Relaxed structures: Y6RuO12

One point defect at a time was put into Y6RuO12: O vacancy (next to 1 Ru); H interstitial. The perfect cell has 38 atoms. Its lattice was held, and the atoms relaxed.

A neutral O vacancy (next to 1 Ru) in Y6RuO12 (R-3), 38-atom cell, spin-polarized, relaxed in r2SCAN:
37
Lattice="0 -5.6193 -6.215 4.8665 -2.8097 6.215 -4.8665 -2.8097 6.215" pbc="T T T"
O 1.267 -7.181 -2.488
O -2.04 -5.867 -2.478
O 0.744 -3.702 -2.451
O -0.805 -7.627 -0.741
O 1.977 -5.345 -0.598
O -1.242 -4.049 -0.61
Y 1.488 -7.462 -0.271
Y -2.283 -6.014 -0.19
Y 0.801 -3.409 -0.19
Ru -4.836 -8.412 -0.026
O 3.739 -7.227 1.014
O -0.47 -1.616 0.963
O -3.214 -8.008 1.072
O 1.157 -6.917 2.031
O -1.654 -5.84 2.224
O 0.385 -3.978 2.257
Y 0.821 -9.149 2.935
Y -3.557 -4.572 2.863
Y 2.557 -3.19 2.931
Ru 0.115 -5.747 2.995
Y -0.788 -1.957 3.191
Y -2.588 -8.002 3.343
Y 3.425 -6.645 3.32
O -0.484 -7.214 4.122
O 1.646 -5.314 4.117
O 3.263 -3.182 5.139
O 0.53 -9.629 5.182
O -3.585 -4.037 5.168
Y -0.832 -7.816 6.387
Y 2.287 -5.273 6.402
Y -1.534 -3.789 6.574
O 1.231 -7.238 6.827
O -2.022 -5.886 6.847
O 0.755 -3.757 6.862
O -0.825 -7.52 8.651
O 2.073 -5.375 8.715
O -1.264 -3.999 8.741

A neutral O vacancy (next to 1 Ru) in Y6RuO12 (R-3), 38-atom cell, spin-polarized, relaxed in PBEsol:
37
Lattice="0 -5.584 -6.1778 4.8359 -2.792 6.1778 -4.8359 -2.792 6.1778" pbc="T T T"
O 1.261 -7.133 -2.47
O -2.025 -5.836 -2.457
O 0.735 -3.677 -2.434
O -0.795 -7.578 -0.736
O 1.961 -5.308 -0.597
O -1.238 -4.026 -0.609
Y 1.481 -7.417 -0.269
Y -2.271 -5.978 -0.193
Y 0.796 -3.382 -0.195
Ru -4.804 -8.36 -0.026
O 3.71 -7.177 1.009
O -0.468 -1.613 0.959
O -3.186 -7.954 1.068
O 1.173 -6.885 2.026
O -1.651 -5.8 2.212
O 0.377 -3.946 2.242
Y -3.533 -4.544 2.842
Y 0.815 -9.084 2.915
Y 2.535 -3.174 2.911
Ru 0.114 -5.711 2.97
Y -0.785 -1.95 3.177
Y -2.569 -7.951 3.326
Y 3.397 -6.6 3.302
O -0.48 -7.182 4.093
O 1.643 -5.273 4.092
O -3.557 -4.013 5.137
O 3.237 -3.165 5.108
O 0.528 -9.56 5.151
Y -0.828 -7.773 6.35
Y 2.275 -5.237 6.367
Y -1.525 -3.767 6.535
O 1.225 -7.188 6.786
O -2.01 -5.855 6.81
O 0.744 -3.732 6.823
O -0.816 -7.474 8.595
O 2.055 -5.335 8.66
O -1.26 -3.981 8.688

A neutral H interstitial in Y6RuO12 (R-3), 38-atom cell, spin-polarized, relaxed in r2SCAN:
39
Lattice="0 -5.6193 -6.215 4.8665 -2.8097 6.215 -4.8665 -2.8097 6.215" pbc="T T T"
O 1.217 -7.268 -2.495
O -2.069 -5.892 -2.457
O 0.728 -3.724 -2.509
O -0.793 -7.493 -0.634
O 1.933 -5.343 -0.584
O -1.27 -4.004 -0.64
Y 0.783 -3.343 -0.302
Y 1.438 -7.444 -0.212
Y -2.305 -5.984 -0.184
Ru 4.845 -8.425 -0.002
O -3.283 -8.093 1.035
O 3.705 -7.233 1.038
O -0.492 -1.63 1.019
H 1.201 -4.956 1.427
O 0.684 -4.272 1.9
O 1.062 -6.911 2.102
O -1.66 -6.016 2.104
Y 0.784 -9.11 2.904
Y -3.427 -4.594 2.876
Y 2.634 -3.133 2.899
Ru -0.073 -5.748 3.193
Y -2.663 -8.079 3.307
Y 3.352 -6.645 3.307
Y -0.884 -2.071 3.322
O -1.064 -4.346 4.058
O -0.6 -7.254 4.183
O 1.536 -5.339 4.168
O -3.746 -4 5.133
O 0.464 -9.654 5.195
O 3.228 -3.186 5.171
Y -0.857 -7.808 6.429
Y 2.259 -5.249 6.41
Y -1.483 -3.819 6.399
O 1.216 -7.231 6.844
O -2.032 -5.886 6.812
O 0.73 -3.748 6.838
O -0.811 -7.519 8.683
O 1.996 -5.335 8.678
O -1.286 -3.991 8.679

A neutral H interstitial in Y6RuO12 (R-3), 38-atom cell, spin-polarized, relaxed in PBEsol:
39
Lattice="0 -5.584 -6.1778 4.8359 -2.792 6.1778 -4.8359 -2.792 6.1778" pbc="T T T"
O 1.212 -7.216 -2.479
O 0.719 -3.698 -2.489
O -2.058 -5.855 -2.439
O -0.784 -7.445 -0.632
O 1.913 -5.305 -0.572
O -1.265 -3.983 -0.635
Y 0.777 -3.317 -0.298
Y 1.433 -7.403 -0.217
Y -2.296 -5.947 -0.184
Ru 4.815 -8.372 -0.002
O -3.255 -8.037 1.032
O 3.678 -7.186 1.035
O -0.488 -1.626 1.016
H 1.202 -4.959 1.389
O 0.689 -4.259 1.882
O 1.063 -6.867 2.083
O -1.659 -5.98 2.089
Y 0.778 -9.046 2.883
Y -3.4 -4.566 2.856
Y 2.612 -3.117 2.876
Ru -0.071 -5.711 3.172
Y -2.643 -8.025 3.293
Y 3.327 -6.597 3.294
Y -0.882 -2.055 3.308
O -1.063 -4.309 4.028
O 1.534 -5.304 4.147
O -0.6 -7.216 4.163
O -3.717 -3.973 5.101
O 3.201 -3.169 5.138
O 0.464 -9.586 5.163
Y -0.853 -7.764 6.397
Y 2.248 -5.213 6.376
Y -1.478 -3.79 6.367
O 1.209 -7.179 6.805
O -2.016 -5.852 6.772
O 0.72 -3.723 6.8
O -0.799 -7.471 8.63
O 1.979 -5.293 8.626
O -1.282 -3.968 8.625
